Relaxed structures: CoPtNi

Biaxial strain was applied to CoPtNi in the (001) plane. Positive strain is tensile. Indices refer to the conventional cell of the ordered crystal (Imm2). The atoms and the rest of the lattice relaxed, so that the only stress is the imposed one.

CoPtNi (Imm2), -2% biaxial strain in the (001) plane, spin-polarized, relaxed in PBE (Quantum ESPRESSO):
{"group": "Imm2", "cell": {"a": 2.6, "b": 3.558, "c": 8.019}, "sites": [["Co", "2a", 0, 0, 0.3411], ["Ni", "2a", 0, 0, 0.9916], ["Pt", "2a", 0, 0, 0.6673]]}

CoPtNi (Imm2), -1% biaxial strain in the (001) plane, spin-polarized, relaxed in PBE (Quantum ESPRESSO):
{"group": "Imm2", "cell": {"a": 2.626, "b": 3.594, "c": 7.942}, "sites": [["Co", "2a", 0, 0, 0.3396], ["Ni", "2a", 0, 0, 0.9931], ["Pt", "2a", 0, 0, 0.6673]]}

CoPtNi (Imm2), +1% biaxial strain in the (001) plane, spin-polarized, relaxed in PBE (Quantum ESPRESSO):
{"group": "Imm2", "cell": {"a": 2.679, "b": 3.667, "c": 7.811}, "sites": [["Co", "2a", 0, 0, 0.3367], ["Ni", "2a", 0, 0, 0.9961], ["Pt", "2a", 0, 0, 0.6672]]}

CoPtNi (Imm2), +2% biaxial strain in the (001) plane, spin-polarized, relaxed in PBE (Quantum ESPRESSO):
{"group": "Imm2", "cell": {"a": 2.706, "b": 3.703, "c": 7.754}, "sites": [["Co", "2a", 0, 0, 0.3353], ["Ni", "2a", 0, 0, 0.9975], ["Pt", "2a", 0, 0, 0.6672]]}

CoPtNi (Imm2), +2% biaxial strain in the (001) plane, other dimensions held, spin-polarized, relaxed in PBE (Quantum ESPRESSO):
{"group": "Imm2", "cell": {"a": 2.706, "b": 3.703, "c": 7.874}, "sites": [["Co", "2a", 0, 0, 0.3364], ["Ni", "2a", 0, 0, 0.9963], ["Pt", "2a", 0, 0, 0.6673]]}
